Hexagonal GdCuAl from first principles

This crystal was built from GdCuSn (P63mc) by replacing Sn by Al.

How was it computed?
PBE: plane-wave DFT (VASP), gave the structure
PET-OMat-S: machine-learned potential, relaxed for itself

Computing times, on virtual CPUs of a shared server
Method | k-points | One run
PBE (VASP) | 9×9×5 | 3 min on 16 CPUs
PET-OMat-S | n/a | under 1 s on 1 CPU
One run is the wall time to compute the 6-atom cell from scratch, at fixed geometry with those k-points, plus any analysis of its bands, orbitals and charges, which differs between methods.

A machine-learned potential finds that this structure, once disturbed, distorts and gains at least 48 meV per atom. The density of states is a broadened average over interpolated bands, and can be 20% or more from the value at the Fermi level itself. PBE: Without U the 4f levels lie too near the Fermi level. The spins were started parallel, and another order may lie lower.

Where are the atoms?
The crystal is hexagonal (P63/mmc). Its primitive cell in POSCAR format:
GdCuAl
1.0
3.8561 2.2263 0
-3.8561 2.2263 0
0 0 7.1331
Cu Al Gd
2 2 2
Direct
0.6667 0.3333 0.2644
0.3333 0.6667 0.7644
0.3333 0.6667 0.2644
0.6667 0.3333 0.7644
0 0 0.5144
0 0 0.0144

What does the calculation predict?
Property | Method and value
Formation energy (eV/atom) | PBE gives −0.360, PET-OMat-S gives −0.370
Spin moment per atom (μB) | PBE gives 2.45
Volume per atom (Å³) | PBE gives 20.41, PET-OMat-S gives 20.32
Bulk modulus (GPa) | PET-OMat-S gives 68
Density of states at E_F (states/eV per atom) | PBE gives 0.89

It has no band gap in PBE.

What is known of its stability?
At 0 K, PET-OMat-S finds it unstable, with imaginary vibration in a supercell of 24 atoms (down to 63i cm⁻¹).